Monoclinic Cs2GaBSe6 from first principles

This crystal was derived from CsBSe3 (P21/c) by replacing 50% of the B by Ga in an ordered pattern.

How was it computed?
PBE: plane-wave DFT (GPAW), gave the structure
HSE06@PBE: hybrid DFT (GPAW), at the PBE geometry
SevenNet-0: machine-learned potential, relaxed for itself

Computing times, on virtual CPUs of a shared server
Method | k-points | One run
PBE (GPAW) | 3×2×3 | 4.8 min on 2 CPUs
mBJ (VASP) | 3×2×3 | not given
HSE06@PBE (GPAW) | 2×1×2 | 98 s on 4 CPUs
SevenNet-0 | n/a | under 1 s on 1 CPU
One run is the wall time to compute the 20-atom cell from scratch, at fixed geometry with those k-points, plus any analysis of its bands, orbitals and charges, which differs between methods.

The HSE06@PBE k-mesh misses a band edge, which was reached by a step of 0.15 eV along the PBE bands. In PBE, the conduction edge lies off the points of symmetry and was only roughly located, which at times puts the electron mass 10% or more off.

Where are the atoms?
data_Cs2GaBSe6
_symmetry_space_group_name_H-M 'P21'
_symmetry_Int_Tables_number 4
_cell_length_a 6.694
_cell_length_b 13.214
_cell_length_c 7.866
_cell_angle_alpha 90
_cell_angle_beta 106.9
_cell_angle_gamma 90
loop_
_atom_site_label
_atom_site_fract_x
_atom_site_fract_y
_atom_site_fract_z
B1 0.5879 0.2674 0.3083
Ga1 0.0889 0.2291 0.3007
Se1 0.1023 0.3277 0.0395
Se2 0.1242 0.82 0.5413
Se3 0.8821 0.0757 0.2018
Se4 0.4356 0.3986 0.2026
Se5 0.4449 0.1918 0.4742
Se6 0.5902 0.185 0.0824
Cs1 0.4394 0.9236 0.2494
Cs2 0.0043 0.0811 0.7453

What does the calculation predict?
Property | PBE | HSE06@PBE | SevenNet-0
Band gap (eV) | 1.68 | 2.62 | n/a
Formation energy (eV/atom) | −0.695 | n/a | −0.694
Volume per atom (Å³) | 33.29 | n/a | 33.37
Harmonic-mean electron mass (m_e) | 0.848 | n/a | n/a

In PBE the gap is nearly direct; the valence edge is mainly Se p; the conduction edge is mainly Se p. mBJ in the program VASP disagrees on the harmonic-mean electron mass, giving 1.698 m_e.

What is known of its stability?
At 0 K, SevenNet-0 finds almost no stiffness against one strain. Its PBE energy of mixing from CsBSe3 and CsGaSe3 in the P21/c structure is +3 meV/atom.